Relaxed structures from a DFT study of interstitial Au in Si2ON2 (Cmc21)

They can include metastable forms and reference structures, such as a clean host or a free molecule. Learned potentials proposed many of the starting structures, and made any amorphous part.

A periodic cell (AuN64O32Si64, charge -3), relaxed in r2SCAN:
161
Lattice="-8.8846 0 9.712 8.8846 0 9.712 -8.8846 11.0019 0" pbc="T T T"
N -6.36 7.56 0.748
O 0 0.12 2.21
Si -2.884 1.882 2.432
Si -1.575 4.65 2.423
Si -5.988 7.438 2.445
Si -10.263 10.186 2.416
Si -7.507 10.185 2.416
O -4.408 7.05 2.645
N -6.208 9.004 3.123
N -2.503 3.417 3.177
N -6.872 6.172 3.2
N -2.138 0.612 3.257
N 2.139 0.611 3.257
Au -8.884 8.322 3.458
Si -1.596 0.812 4.838
Si 1.597 0.811 4.839
Si -6.044 3.629 4.848
Si -2.876 3.569 4.848
Si -5.989 9.089 4.822
Si -1.572 6.32 4.852
Si -7.571 6.491 4.874
O 0.001 1.113 5.045
O -4.447 3.897 5.08
O -4.414 9.409 5.158
N -6.377 2.08 5.591
N -2.466 2.087 5.626
N 2.466 2.087 5.626
N -1.952 4.818 5.607
N -6.975 4.854 5.568
N -6.391 7.595 5.599
N -2.484 7.566 5.606
N -10.859 10.325 5.625
N -6.91 10.323 5.625
O -8.884 6.409 5.965
Si -7.351 4.694 7.233
Si -6.004 1.939 7.265
Si -2.851 1.928 7.282
Si 2.852 1.928 7.282
Si -1.576 4.677 7.28
Si 1.576 4.677 7.281
Si -11.742 7.419 7.252
Si -6.027 7.419 7.252
Si -2.874 7.425 7.28
Si -10.462 10.162 7.274
Si -7.306 10.161 7.274
Si -1.584 10.181 7.281
O -4.425 1.624 7.511
O 4.425 1.624 7.511
O 0 4.353 7.51
O -4.445 7.105 7.513
O -8.884 9.861 7.527
O -8.885 4.275 7.616
N -6.866 0.665 8.017
N -1.941 0.677 8.04
N 1.942 0.676 8.04
N -6.389 3.443 8.015
N -2.487 3.436 8.044
N 2.487 3.435 8.044
N -10.86 6.169 8.043
N -6.907 6.168 8.044
N -1.947 6.182 8.035
N 1.948 6.182 8.035
N -11.374 8.923 8.044
N -6.395 8.923 8.044
N -2.494 8.925 8.031
O -8.884 1.26 9.621
Si -7.33 0.815 9.684
Si -1.573 0.817 9.707
Si 1.574 0.817 9.707
Si 7.331 0.815 9.684
Si -11.736 3.558 9.693
Si -6.033 3.557 9.694
Si -2.868 3.581 9.715
Si 2.868 3.581 9.715
Si -10.46 6.312 9.694
Si -7.307 6.312 9.695
Si -1.583 6.335 9.717
Si 1.584 6.335 9.718
Si -14.909 9.085 9.72
Si -11.753 9.066 9.707
Si -6.016 9.066 9.707
Si -2.86 9.086 9.719
O -4.45 3.871 9.944
O 4.45 3.871 9.944
O -8.884 6.63 9.941
O 0 6.643 9.928
O -13.322 9.395 9.939
O -4.447 9.395 9.938
O 0 1.127 9.959
N -15.852 10.306 10.434
N -1.917 10.307 10.434
N -6.409 2.054 10.471
N -2.47 2.073 10.458
N 2.47 2.073 10.457
N 6.41 2.054 10.47
N -10.832 4.809 10.466
N -6.936 4.808 10.467
N -1.949 4.821 10.463
N 1.949 4.821 10.463
N -11.358 7.567 10.469
N -6.41 7.567 10.469
N -2.524 7.561 10.46
N -10.833 10.314 10.467
N -6.937 10.313 10.468
Si -6 1.881 12.144
Si -2.837 1.94 12.132
Si 2.837 1.94 12.132
Si -7.309 4.65 12.135
Si -11.739 7.41 12.135
Si -6.03 7.411 12.136
Si -10.46 10.17 12.139
Si -7.31 10.169 12.139
Si -1.585 4.716 12.154
Si 1.585 4.716 12.154
Si -2.896 7.439 12.156
O -4.404 1.643 12.332
O 4.405 1.643 12.33
O -8.884 4.327 12.38
O 0 4.408 12.368
O -4.475 7.052 12.357
O -8.885 9.837 12.372
N -2.675 9.005 12.835
N -1.929 0.681 12.888
N 1.93 0.68 12.888
N -6.382 3.416 12.89
N -2.466 3.432 12.889
N 2.466 3.431 12.888
N -10.802 6.173 12.889
N -6.965 6.172 12.89
N -2.012 6.173 12.911
N -11.375 8.924 12.897
N -6.394 8.924 12.897
Si -2.895 9.09 14.534
Si -1.573 0.841 14.566
Si 1.574 0.841 14.566
Si -6.008 3.569 14.56
Si -2.84 3.63 14.56
Si -7.311 6.32 14.565
Si -1.313 6.492 14.586
Si -11.746 9.079 14.572
Si -6.022 9.079 14.572
O 0 1.174 14.806
O -4.437 3.898 14.792
O -8.884 6.64 14.821
O -4.469 9.409 14.868
N -2.507 2.081 15.303
N -6.932 4.817 15.32
N -1.91 4.856 15.28
N -6.399 7.566 15.319
N -2.493 7.596 15.311
N -10.801 10.318 15.306
N -6.968 10.317 15.307
Si -1.534 4.695 16.945
Si -2.881 1.94 16.976
Si -6.01 7.425 16.992
Si -7.301 10.181 16.994
O -4.439 7.105 17.226
O -8.885 9.883 17.239
N -2.018 0.666 17.729
N -2.496 3.444 17.726
N -6.39 8.925 17.743

A periodic cell (AuN64O32Si64, charge -2, atomic moments summing to 0.5 μB), relaxed in r2SCAN:
161
Lattice="-8.8846 0 9.712 8.8846 0 9.712 -8.8846 11.0019 0" pbc="T T T"
N -6.377 7.565 0.758
Si -2.841 1.982 2.434
Si -6 7.422 2.431
Si -7.298 10.183 2.424
O -8.885 9.881 2.643
O -4.433 7.103 2.669
N -1.983 0.674 3.188
N 1.984 0.673 3.188
N -2.499 3.485 3.185
N -6.936 6.186 3.187
N -6.394 8.928 3.185
Si -1.579 0.842 4.846
Si 1.579 0.842 4.847
Si -2.858 3.61 4.84
Si -1.511 6.316 4.839
Si -6.012 3.58 4.857
Si -7.309 6.328 4.861
Si -11.757 9.083 4.855
Si -6.012 9.083 4.855
O 0 1.125 5.086
O -4.447 3.89 5.117
O -8.884 6.656 5.096
O -4.441 9.406 5.093
N -6.388 2.068 5.606
N -2.479 2.09 5.611
N 2.479 2.089 5.612
N -6.944 4.818 5.612
N -1.999 4.857 5.648
N -6.388 7.574 5.61
N -2.501 7.562 5.594
N -10.837 10.329 5.607
N -6.932 10.329 5.607
Si -5.991 1.933 7.276
Si -2.846 1.942 7.277
Si 2.846 1.942 7.277
Si -7.308 4.676 7.293
Si -1.577 4.691 7.283
Si 1.576 4.691 7.283
Si -11.753 7.423 7.286
Si -6.017 7.423 7.286
Si -2.864 7.417 7.26
Si -10.459 10.18 7.276
Si -7.311 10.179 7.276
Si -1.583 10.164 7.258
O -4.418 1.617 7.513
O 4.418 1.617 7.514
O -8.885 4.35 7.517
O 0 4.374 7.526
O -4.441 7.11 7.522
O -8.885 9.852 7.514
N -6.869 0.653 8.007
N -1.934 0.688 8.035
N 1.934 0.687 8.035
N -6.384 3.43 8.039
N -2.478 3.437 8.049
N 2.477 3.437 8.049
N -10.835 6.186 8.035
N -6.935 6.185 8.035
N -11.379 8.939 8.032
N -6.39 8.939 8.032
N -2.491 8.922 8.032
N -1.947 6.192 8.054
N 1.947 6.191 8.054
Si -7.259 0.787 9.667
Si -1.572 0.835 9.71
Si 1.573 0.835 9.71
Si 7.26 0.787 9.666
O -8.884 0.937 9.712
Si -11.739 3.614 9.733
Si -6.03 3.614 9.733
Si -2.869 3.58 9.712
Si 2.87 3.58 9.712
Si -10.455 6.312 9.728
Si -7.314 6.312 9.728
Si -1.574 6.33 9.719
Si 1.574 6.329 9.72
Si -14.886 9.063 9.702
Si -11.74 9.072 9.71
Si -6.029 9.072 9.71
Si -2.883 9.064 9.702
O -4.436 3.895 9.947
O 4.437 3.896 9.948
O -8.884 6.706 9.875
O -13.316 9.4 9.935
O -4.452 9.4 9.935
O 0 1.163 9.958
O 0 6.657 9.973
N -6.35 2.04 10.431
N 6.351 2.04 10.431
N -2.496 2.072 10.469
N 2.496 2.072 10.469
N -1.94 4.818 10.474
N 1.94 4.818 10.474
N -10.861 4.854 10.491
N -6.908 4.853 10.491
N -11.375 7.578 10.464
N -6.394 7.578 10.464
N -2.507 7.565 10.47
N -15.791 10.306 10.468
N -10.824 10.327 10.458
N -6.944 10.327 10.458
N -1.978 10.307 10.468
Au -8.885 2.817 11.302
Si -2.886 1.93 12.139
Si 2.887 1.93 12.139
Si -6.043 1.982 12.146
Si -1.575 4.677 12.146
Si 1.574 4.677 12.146
Si -11.725 7.392 12.141
Si -6.044 7.391 12.141
Si -2.884 7.422 12.143
Si -10.464 10.174 12.135
Si -7.306 10.174 12.135
Si -1.586 10.184 12.136
Si -10.124 4.639 12.224
Si -7.645 4.639 12.225
O -4.458 1.631 12.378
O 4.458 1.631 12.378
O 0 4.358 12.394
O -4.452 7.103 12.381
O -8.885 9.869 12.378
N -1.955 0.686 12.886
N 1.955 0.686 12.886
N -2.496 3.435 12.897
N 2.496 3.436 12.897
N -6.385 3.485 12.897
N -10.778 6.206 12.891
N -6.99 6.205 12.891
N -1.948 6.187 12.899
N -11.393 8.939 12.878
N -6.376 8.939 12.878
N -2.49 8.928 12.897
O -8.885 4.607 13.479
Si -1.578 0.827 14.557
Si 1.578 0.826 14.557
Si -6.026 3.609 14.552
Si -2.873 3.58 14.569
Si -7.373 6.316 14.551
Si -1.575 6.328 14.573
Si -11.753 9.06 14.552
Si -6.017 9.06 14.552
O 0 1.148 14.797
O -4.438 3.889 14.83
O -4.444 9.406 14.805
O -8.884 6.783 14.98
N -2.497 2.068 15.318
N -1.942 4.819 15.323
N -6.383 7.562 15.306
N -2.497 7.574 15.322
N -10.83 10.314 15.299
N -6.94 10.314 15.299
N -6.886 4.857 15.36
Si -2.895 1.934 16.987
Si -1.577 4.677 17.005
Si -6.021 7.416 16.972
Si -7.302 10.164 16.97
O -4.444 7.11 17.234
O -8.885 9.877 17.208
N -2.016 0.654 17.719
N -6.394 8.922 17.745
N -2.502 3.431 17.751

A periodic cell (AuN64O32Si64, atomic moments summing to 0.7 μB), relaxed in r2SCAN:
161
Lattice="-8.8846 0 9.712 8.8846 0 9.712 -8.8846 11.0019 0" pbc="T T T"
N -6.374 7.562 0.75
Si -2.875 1.915 2.436
Si -6.014 7.423 2.425
Si -7.308 10.166 2.426
Si -1.586 4.692 2.459
O -4.443 7.102 2.674
O -8.885 9.841 2.66
N -1.942 0.677 3.183
N 1.943 0.677 3.183
N -2.479 3.421 3.191
N -6.948 6.188 3.17
N -6.386 8.928 3.187
Si -5.988 3.58 4.844
Si -7.305 6.331 4.844
Si -1.569 0.823 4.855
Si 1.569 0.822 4.855
Si -2.846 3.571 4.864
Si -1.572 6.339 4.872
Si -11.751 9.081 4.858
Si -6.018 9.081 4.858
O 0 1.151 5.099
O -4.417 3.887 5.091
O -8.885 6.618 5.093
O -4.446 9.408 5.107
N -6.38 2.074 5.607
N -2.487 2.063 5.617
N 2.487 2.063 5.616
N -6.865 4.845 5.592
N -1.929 4.819 5.615
N -6.398 7.578 5.613
N -2.506 7.575 5.62
N -10.825 10.32 5.613
N -6.944 10.32 5.613
O -8.885 4.354 7.233
Si -7.292 4.679 7.243
Si -6.007 1.924 7.279
Si -2.865 1.917 7.287
Si 2.865 1.917 7.287
Si -1.571 4.673 7.29
Si 1.57 4.673 7.29
Si -11.741 7.423 7.285
Si -6.029 7.423 7.285
Si -2.882 7.424 7.289
Si -10.455 10.174 7.284
Si -7.315 10.174 7.284
Si -1.573 10.174 7.289
O -4.438 1.584 7.528
O 4.438 1.585 7.528
O 0 4.352 7.546
O -4.456 7.094 7.533
O -8.885 9.848 7.53
N -6.948 0.69 8.042
N -1.939 0.679 8.044
N 1.939 0.679 8.044
N -2.495 3.427 8.039
N 2.495 3.428 8.039
N -6.344 3.455 8.015
N -10.804 6.18 8.042
N -6.964 6.18 8.042
N -1.95 6.183 8.04
N 1.95 6.183 8.04
N -11.372 8.931 8.042
N -6.398 8.931 8.042
N -2.511 8.936 8.04
Si -7.291 0.796 9.723
Si -1.569 0.827 9.716
Si 1.569 0.827 9.716
Si 7.291 0.796 9.723
Au -8.884 3.411 9.654
Si -11.766 3.572 9.708
Si -6.004 3.572 9.708
Si -2.861 3.573 9.713
Si 2.861 3.574 9.713
Si -10.459 6.335 9.721
Si -7.31 6.335 9.721
Si -1.573 6.329 9.712
Si 1.572 6.329 9.712
Si -14.876 9.069 9.712
Si -11.738 9.081 9.714
Si -6.032 9.082 9.714
Si -2.893 9.069 9.712
O 0 1.161 9.961
O -4.431 3.89 9.957
O 4.431 3.89 9.957
O -8.884 6.645 9.995
O 0 6.659 9.954
O -13.307 9.398 9.954
O -4.462 9.399 9.954
O -8.885 0.913 10.056
N -6.355 2.047 10.466
N 6.355 2.047 10.466
N -2.498 2.064 10.469
N 2.498 2.064 10.469
N -1.935 4.815 10.462
N 1.935 4.815 10.463
N -10.914 4.859 10.512
N -6.855 4.859 10.512
N -11.373 7.578 10.475
N -6.396 7.579 10.475
N -2.511 7.562 10.462
N -15.773 10.304 10.481
N -10.816 10.32 10.472
N -6.953 10.32 10.472
N -1.997 10.305 10.481
Si -6.01 1.915 12.148
Si -2.868 1.923 12.141
Si 2.868 1.923 12.142
Si -1.571 4.673 12.137
Si 1.57 4.673 12.137
Si -11.758 7.432 12.147
Si -6.012 7.432 12.147
Si -2.871 7.423 12.137
Si -10.455 10.177 12.147
Si -7.315 10.177 12.147
Si -1.577 10.166 12.139
Si -7.298 4.692 12.171
O -4.439 1.598 12.401
O 4.439 1.598 12.401
O 0 4.34 12.387
O -8.885 4.427 12.43
O -4.442 7.102 12.387
O -8.885 9.846 12.397
N -1.939 0.686 12.898
N 1.939 0.686 12.898
N -6.405 3.421 12.903
N -2.506 3.436 12.888
N 2.506 3.437 12.888
N -10.842 6.197 12.917
N -6.927 6.197 12.918
N -1.937 6.188 12.881
N -11.388 8.941 12.901
N -6.381 8.942 12.901
N -2.499 8.928 12.899
Si -1.572 0.833 14.571
Si 1.572 0.833 14.571
Si -6.038 3.571 14.576
Si -2.897 3.58 14.556
Si -7.313 6.339 14.584
Si -1.58 6.331 14.556
Si -11.758 9.085 14.575
Si -6.011 9.085 14.575
O 0 1.16 14.819
O -4.468 3.887 14.804
O -8.884 6.671 14.828
O -4.438 9.408 14.819
N -2.504 2.074 15.319
N -6.956 4.819 15.327
N -2.02 4.846 15.304
N -6.378 7.575 15.332
N -2.487 7.577 15.325
N -10.828 10.325 15.328
N -6.941 10.325 15.328
Si -2.877 1.924 16.991
Si -1.593 4.679 16.955
Si -6.002 7.424 17.001
Si -7.312 10.174 17.002
O -4.429 7.094 17.245
O -8.885 9.844 17.245
N -2.541 3.456 17.727
N -1.937 0.69 17.754
N -6.374 8.936 17.752

A periodic cell (AuN64O32Si64, charge +2, atomic moments summing to 0.8 μB), relaxed in r2SCAN:
161
Lattice="-8.8846 0 9.712 8.8846 0 9.712 -8.8846 11.0019 0" pbc="T T T"
N -6.385 7.561 0.759
Si -6.025 7.42 2.433
Si -7.312 10.163 2.442
Si -2.861 1.918 2.453
Si -1.583 4.694 2.517
O -4.454 7.093 2.682
O -8.885 9.847 2.666
N -1.928 0.686 3.188
N 1.93 0.683 3.188
N -2.508 3.436 3.195
N -6.953 6.181 3.181
N -6.385 8.932 3.19
Si -6.011 3.577 4.849
Si -1.567 0.828 4.872
Si 1.568 0.826 4.871
Si -2.875 3.581 4.884
Si -7.314 6.335 4.852
Si -1.574 6.344 4.876
Si -11.754 9.082 4.864
Si -6.015 9.08 4.864
O 0.001 1.166 5.113
O -4.444 3.906 5.113
O -8.884 6.652 5.121
O -4.446 9.411 5.112
N -6.381 2.068 5.609
N -2.502 2.067 5.619
N 2.504 2.064 5.619
N -6.936 4.821 5.602
N -1.94 4.824 5.616
N -6.383 7.566 5.613
N -2.505 7.575 5.621
N -10.822 10.319 5.616
N -6.948 10.317 5.616
Si -6.008 1.91 7.271
Si -2.867 1.921 7.295
Si 2.868 1.92 7.295
Si -7.301 4.681 7.259
Si -1.569 4.671 7.293
Si 1.568 4.67 7.292
Si -11.763 7.43 7.281
Si -6.006 7.428 7.281
Si -2.871 7.419 7.293
Si -10.454 10.171 7.29
Si -7.316 10.169 7.29
Si -1.572 10.158 7.275
O -8.885 4.343 7.51
O -0.001 4.334 7.537
O -4.442 7.088 7.542
O -8.885 9.842 7.541
O -4.444 1.606 7.55
O 4.445 1.607 7.551
N -6.935 0.671 8.033
N -1.942 0.68 8.044
N 1.943 0.678 8.044
N -6.399 3.426 8.04
N -2.51 3.437 8.046
N 2.508 3.435 8.045
N -10.83 6.179 8.041
N -6.938 6.176 8.041
N -1.937 6.183 8.041
N 1.937 6.18 8.041
N -11.384 8.929 8.046
N -6.386 8.927 8.046
N -2.502 8.931 8.043
Si -7.277 0.774 9.696
Si -1.569 0.824 9.716
Si 1.569 0.822 9.716
Si 7.283 0.775 9.694
Si -5.982 3.564 9.693
Si -2.859 3.583 9.72
Si 2.856 3.581 9.72
Si 5.979 3.567 9.692
Si -1.567 6.328 9.714
Si 1.567 6.326 9.714
Si -10.449 6.376 9.694
Si -7.32 6.371 9.694
Si -14.893 9.058 9.714
Si -11.761 9.082 9.714
Si -6.009 9.08 9.714
Si -2.877 9.06 9.714
O -8.882 1.139 9.944
O 0 1.152 9.971
Au -8.897 3.458 10.004
O -4.448 3.929 9.988
O 4.445 3.925 9.989
O -8.884 6.686 9.963
O 0 6.656 9.966
O -13.329 9.404 9.967
O -4.441 9.405 9.967
N -6.428 2.077 10.471
N -2.508 2.066 10.463
N 2.507 2.064 10.463
N 6.438 2.083 10.471
N -10.717 4.772 10.463
N -7.058 4.766 10.462
N -1.938 4.819 10.472
N 1.937 4.817 10.472
N -6.365 7.547 10.473
N -11.404 7.551 10.474
N -2.499 7.563 10.471
N -15.821 10.303 10.476
N -10.825 10.311 10.469
N -6.946 10.308 10.468
N -1.949 10.307 10.475
Si -2.87 1.92 12.137
Si 2.871 1.919 12.136
Si -1.567 4.669 12.145
Si 1.567 4.667 12.145
Si -2.86 7.421 12.145
Si -10.456 10.175 12.143
Si -7.314 10.173 12.143
Si -6.021 1.915 12.164
Si -7.303 4.69 12.227
Si -11.778 7.441 12.155
Si -5.992 7.438 12.154
Si -1.573 10.165 12.154
O 4.455 1.592 12.35
O -4.452 1.592 12.357
O 0 4.33 12.395
O -4.431 7.093 12.395
O -8.885 9.845 12.396
O -8.886 4.408 12.511
N -1.945 0.684 12.895
N 1.948 0.681 12.895
N -6.377 3.433 12.906
N -2.51 3.431 12.891
N 2.51 3.429 12.891
N -10.851 6.202 12.909
N -6.918 6.198 12.908
N -1.93 6.184 12.893
N -11.394 8.942 12.899
N -6.377 8.939 12.898
N -2.501 8.934 12.902
Si -1.568 0.83 14.566
Si 1.57 0.827 14.566
Si -6.01 3.578 14.595
Si -2.874 3.579 14.561
Si -7.309 6.341 14.587
Si -1.569 6.337 14.563
Si -11.762 9.084 14.574
Si -6.007 9.082 14.573
O 0.001 1.157 14.818
O -4.441 3.906 14.825
O -8.884 6.664 14.805
O -4.439 9.412 14.823
N -2.501 2.07 15.321
N -6.946 4.822 15.327
N -1.949 4.823 15.314
N -6.379 7.573 15.332
N -2.5 7.569 15.325
N -10.826 10.321 15.32
N -6.944 10.318 15.32
Si -2.876 1.912 16.983
Si -1.584 4.684 16.971
Si -6.013 7.417 17.004
Si -7.313 10.156 16.987
O -4.442 7.087 17.253
O -8.885 9.852 17.252
N -1.948 0.674 17.744
N -2.487 3.43 17.751
N -6.383 8.929 17.755

A periodic cell (AuN64O32Si64, charge -4, atomic moments summing to 0.4 μB), relaxed in r2SCAN:
161
Lattice="-8.8846 0 9.712 8.8846 0 9.712 -8.8846 11.0019 0" pbc="T T T"
N -6.391 7.578 0.761
Si -2.805 2.001 2.435
Si -6.007 7.438 2.429
Si -10.438 10.211 2.427
Si -7.335 10.209 2.42
O -4.441 7.103 2.668
O -8.885 9.842 2.79
N -2.083 0.634 3.242
N 2.087 0.63 3.235
N -2.378 3.487 3.202
N -6.937 6.191 3.19
N -6.397 8.94 3.174
Si -2.823 3.604 4.844
Si -1.363 6.19 4.788
Si -5.997 9.082 4.843
Si -1.59 0.816 4.862
Si 1.595 0.813 4.856
Si -6.006 3.552 4.861
Si -7.302 6.323 4.865
Si -2.839 9.01 4.86
Si -11.769 9.083 4.852
O 0.004 1.061 5.072
O -4.432 3.834 5.062
O -8.883 6.625 5.107
O -4.423 9.377 5.089
N -6.388 2.046 5.617
N -2.433 2.092 5.634
N 2.446 2.09 5.619
N -6.922 4.81 5.608
N -2.48 7.505 5.569
N -6.387 7.574 5.608
N -10.855 10.315 5.639
N -6.913 10.312 5.633
N -2.084 4.869 5.709
Si -2.835 7.398 7.229
Si -5.973 1.891 7.295
Si -2.813 1.944 7.29
Si 2.82 1.947 7.28
Si -7.295 4.66 7.288
Si -1.593 4.692 7.304
Si 1.572 4.687 7.29
Si -11.767 7.417 7.294
Si -5.994 7.42 7.28
Si -10.461 10.165 7.299
Si -7.305 10.165 7.293
Si -1.595 10.187 7.294
O -4.381 1.644 7.492
O 4.387 1.653 7.5
O -8.88 4.363 7.497
O -0.008 4.382 7.52
O -4.424 7.11 7.513
O -8.882 9.83 7.525
N 1.921 0.683 8.049
N -6.365 3.417 8.022
N -10.845 6.177 8.041
N -6.918 6.179 8.02
N -6.373 8.93 8.045
N -2.457 8.889 8.033
N -6.742 0.596 8.064
N 6.752 0.603 8.082
N -1.915 0.681 8.058
N -2.446 3.42 8.089
N 2.45 3.428 8.074
N -1.961 6.178 8.084
N 1.958 6.172 8.067
N -11.393 8.931 8.05
O -8.877 1.246 9.024
Si -1.575 0.827 9.736
Si 1.584 0.827 9.728
Si -7.412 0.888 9.714
Si 7.431 0.894 9.739
Si -11.727 3.611 9.747
Si -6.015 3.595 9.714
Si -2.868 3.589 9.735
Si 2.884 3.592 9.723
Si -10.444 6.305 9.732
Si -7.317 6.314 9.704
Si -1.577 6.338 9.734
Si 1.578 6.334 9.723
Si -14.941 9.094 9.689
Si -11.78 9.065 9.724
Si -5.986 9.062 9.719
Si -2.826 9.095 9.698
O -8.878 6.756 9.846
O -4.43 3.963 9.942
O 4.444 3.97 9.942
O -13.356 9.415 9.94
O -4.412 9.414 9.944
O 0.005 1.142 9.995
O 0.002 6.653 9.974
N -6.261 2.039 10.407
N 6.275 2.046 10.426
N -6.985 4.805 10.424
N -15.911 10.314 10.444
N -2.502 2.072 10.489
N 2.517 2.071 10.475
N -10.747 4.805 10.473
N -1.932 4.822 10.497
N 1.934 4.818 10.485
N -11.401 7.561 10.458
N -6.362 7.554 10.453
N -2.494 7.58 10.485
N -10.846 10.318 10.472
N -6.923 10.313 10.465
N -1.859 10.314 10.452
Au -8.877 2.2 11.598
Si -6.075 1.99 12.132
Si -7.714 4.643 12.094
Si -11.727 7.384 12.149
Si -6.051 7.368 12.147
Si -10.477 10.171 12.15
Si -7.296 10.165 12.142
Si -2.895 1.938 12.161
Si 2.9 1.935 12.15
Si -9.991 4.677 12.212
Si -1.576 4.684 12.168
Si 1.574 4.682 12.156
Si -2.884 7.438 12.151
O -4.47 1.714 12.41
O 4.473 1.718 12.416
O -0.001 4.372 12.413
O -4.452 7.093 12.386
O -8.886 9.892 12.37
N -7.021 6.177 12.845
N -1.975 0.683 12.902
N 1.979 0.676 12.891
N -2.474 3.432 12.92
N 2.469 3.428 12.906
N -6.485 3.49 12.892
N -10.765 6.207 12.854
N -1.952 6.192 12.913
N -11.393 8.932 12.881
N -6.386 8.918 12.875
N -2.492 8.94 12.895
O -8.981 4.912 13.866
Si -6.064 3.606 14.54
Si -7.518 6.21 14.494
Si -1.587 0.808 14.58
Si 1.584 0.801 14.568
Si -2.884 3.56 14.588
Si -1.582 6.324 14.587
Si -6.043 9.006 14.563
O 0 1.133 14.774
O -4.46 3.855 14.786
O -4.462 9.376 14.8
O -8.881 6.944 15.086
N -2.497 2.055 15.345
N -1.964 4.815 15.335
N -6.391 7.495 15.27
N -2.492 7.576 15.333
N -10.833 10.3 15.317
N -6.941 10.29 15.305
N -6.866 4.848 15.386
Si -6.044 7.392 16.936
Si -2.902 1.899 17.029
Si -1.583 4.662 17.015
Si -7.291 10.18 16.995
O -4.457 7.106 17.225
O -8.884 9.924 17.209
N -6.424 8.886 17.734
N -2.504 3.421 17.759

A periodic cell (AuN64O32Si64, charge -1), relaxed in r2SCAN:
161
Lattice="-8.8846 0 9.712 8.8846 0 9.712 -8.8846 11.0019 0" pbc="T T T"
N -6.361 7.563 0.749
Si -2.867 1.916 2.408
Si -6.014 7.422 2.43
Si -7.318 10.168 2.427
O -4.443 7.096 2.682
O -8.892 9.85 2.668
N -1.951 0.677 3.176
N 1.943 0.676 3.182
N -2.461 3.413 3.159
N -6.945 6.177 3.171
N -6.398 8.928 3.179
Si -1.578 0.823 4.847
Si -6.04 3.57 4.824
Si -2.844 3.568 4.824
Si -7.31 6.334 4.85
Si -1.576 6.331 4.85
Si -11.757 9.07 4.848
Si 1.57 0.814 4.857
O -4.442 3.824 4.928
Si -6.013 9.074 4.858
O -4.442 9.442 5.032
O -0.004 1.14 5.091
O -8.887 6.661 5.087
N -6.401 2.074 5.608
N -2.486 2.071 5.609
N 2.495 2.063 5.604
N -6.989 4.797 5.582
N -1.894 4.793 5.582
N -6.379 7.566 5.599
N -2.508 7.561 5.599
N -10.862 10.326 5.603
N -6.951 10.31 5.613
Au -4.439 5.33 7.229
Si -6.024 1.941 7.279
Si -2.862 1.938 7.279
Si 2.868 1.908 7.278
Si -7.331 4.694 7.28
Si -1.552 4.69 7.28
Si 1.578 4.666 7.282
Si -11.758 7.414 7.282
Si -5.958 7.39 7.286
Si -2.933 7.38 7.286
Si -10.508 10.182 7.276
Si -7.358 10.155 7.286
O 4.442 1.581 7.523
O -4.443 1.657 7.511
O -8.899 4.321 7.52
O 0.015 4.317 7.519
O -8.943 9.9 7.493
O -4.444 7.967 7.599
N -6.901 0.681 8.046
N -1.985 0.678 8.046
N 1.933 0.675 8.028
N 2.515 3.429 8.029
N -10.82 6.181 8.039
N -7.072 6.229 8.033
N -1.809 6.225 8.033
N 1.933 6.183 8.039
N -11.414 8.929 8.036
N -6.434 3.426 8.056
N -2.447 3.421 8.057
N -6.588 8.883 8.079
N -2.298 8.877 8.078
Si -7.311 0.822 9.71
Si -1.575 0.82 9.71
Si 1.573 0.815 9.701
Si 7.31 0.811 9.701
Si -11.757 3.57 9.703
Si -6.025 3.579 9.721
Si -2.858 3.576 9.722
Si 2.872 3.573 9.703
Si -10.466 6.327 9.717
Si -1.543 6.348 9.715
Si 1.58 6.329 9.718
Si -7.342 6.35 9.715
Si -14.892 9.078 9.715
Si -11.762 9.076 9.715
Si -6.025 9.074 9.674
Si -2.86 9.071 9.672
O -8.885 1.143 9.944
O -0.001 1.143 9.944
O -4.442 9.422 9.91
O -4.441 3.84 9.992
O 4.443 3.902 9.956
O -8.909 6.66 10.03
O 0.024 6.66 10.033
O -13.327 9.425 9.977
N 2.497 2.063 10.448
N 6.386 2.06 10.448
N -6.403 2.067 10.473
N -2.483 2.064 10.474
N -10.828 4.809 10.455
N -6.936 4.833 10.465
N -1.947 4.83 10.465
N 1.943 4.812 10.456
N -11.409 7.561 10.461
N -6.379 7.567 10.465
N -2.509 7.564 10.465
N -15.831 10.312 10.464
N -10.822 10.309 10.464
N -6.928 10.323 10.47
N -1.957 10.32 10.47
Si -6.017 1.918 12.14
Si -2.869 1.916 12.141
Si 2.865 1.918 12.121
Si -10.443 4.669 12.126
Si -7.301 4.678 12.136
Si -1.585 4.676 12.136
Si 1.558 4.671 12.127
Si -11.755 7.419 12.142
Si -6.013 7.424 12.132
Si -2.874 7.421 12.132
Si -10.452 10.166 12.139
Si -7.304 10.172 12.132
Si -1.582 10.17 12.131
O -4.443 1.59 12.382
O 4.441 1.608 12.363
O -8.871 4.349 12.373
O -0.013 4.351 12.374
O -4.444 7.098 12.394
O -8.878 9.85 12.381
N -1.945 0.673 12.895
N 1.949 0.68 12.888
N -6.381 3.432 12.893
N -2.503 3.429 12.894
N 2.461 3.417 12.87
N -10.825 6.174 12.882
N -6.936 6.184 12.895
N -1.952 6.182 12.895
N -11.371 8.924 12.891
N -6.385 8.93 12.892
N -2.499 8.927 12.892
Si -1.572 0.81 14.57
Si 1.577 0.825 14.56
Si -6.015 3.575 14.567
Si -2.869 3.573 14.568
Si -7.314 6.329 14.565
Si -1.571 6.327 14.564
Si -11.756 9.07 14.571
Si -6.013 9.072 14.56
O 0.003 1.14 14.803
O -4.442 3.895 14.816
O -8.884 6.661 14.799
O -4.443 9.384 14.809
N -2.497 2.06 15.316
N -6.936 4.82 15.321
N -1.948 4.818 15.321
N -6.391 7.568 15.324
N -2.496 7.566 15.324
N -10.817 10.306 15.326
N -6.908 10.328 15.316
Si -2.869 1.905 16.99
Si -1.578 4.665 16.994
Si -6.013 7.416 16.995
Si -10.413 10.15 16.999
Si -7.262 10.184 16.988
O -4.443 7.066 17.23
O -8.826 9.898 17.207
N -1.935 0.671 17.74
N -2.513 3.426 17.741
N -6.355 8.932 17.748
